Trigonal Mg6SeSTe4 from first principles

This crystal was modelled from Cd3SeTe2 (P31m; itself made from CdTe by substitution) by replacing 50% of the Se by S in an ordered pattern, then replacing Cd by Mg.

Method
The geometry is from r2SCAN (VASP, 450 eV cutoff) under symmetry constraints. Values from LDA (VASP) and the machine-learned potential SevenNet-l3i5 follow a separate relaxation.

Computing times, on virtual CPUs of a shared server
Method | k-points | One run
r2SCAN (VASP) | 4×4×4 | not given
r2SCAN (GPAW) | 4×4×4 | 11 min on 6 CPUs
LDA (VASP) | 4×4×4 | not given
TPSS (VASP) | 4×4×4 | not given
HSE06@PBE (GPAW) | 2×2×2 | 69 s on 4 CPUs
SevenNet-l3i5 | n/a | under 1 s on 1 CPU
One run is the wall time to compute the 12-atom cell from scratch, at fixed geometry with those k-points, plus any analysis of its bands, orbitals and charges, which differs between methods.

Spin-orbit coupling is left out of the properties listed below, though the crystal holds Te. The formation energy's elemental references include the S8 molecule.

Structure
data_Mg6SeSTe4
_symmetry_space_group_name_H-M 'P3'
_symmetry_Int_Tables_number 143
_cell_length_a 7.647
_cell_length_b 7.647
_cell_length_c 7.175
_cell_angle_alpha 90
_cell_angle_beta 90
_cell_angle_gamma 120
loop_
_atom_site_label
_atom_site_fract_x
_atom_site_fract_y
_atom_site_fract_z
S1 0.3333 0.6667 0.879
Se1 0.6667 0.3333 0.8795
Mg1 0.0107 0.3637 0.9822
Mg2 0.3333 0.6667 0.5358
Mg3 0.6667 0.3333 0.5205
Mg4 0 0 0.4915
Te1 0.0038 0.3439 0.3725
Te2 0 0 0.8796

Properties
Property | r2SCAN | LDA | SevenNet-l3i5
Band gap (eV) | 2.62 | 1.92 | n/a
Formation energy (eV/atom) | −1.201 | −1.000 | −1.012
Volume per atom (Å³) | 30.28 | 29.23 | 31.10
Bulk modulus (GPa) | n/a | n/a | 35
Harmonic-mean electron mass (m_e) | 0.230 | 0.198 | n/a
Harmonic-mean hole mass (m_e) | 0.54 | 0.47 | n/a

In r2SCAN the gap is direct; the valence edge is mainly Te p; the conduction edge is mainly Mg s and Te s. Local-orbital PBE in the program CP2K has no result, as it failed a test of convergence.

Stability
At 0 K, SevenNet-l3i5 finds no imaginary vibration at the zone centre.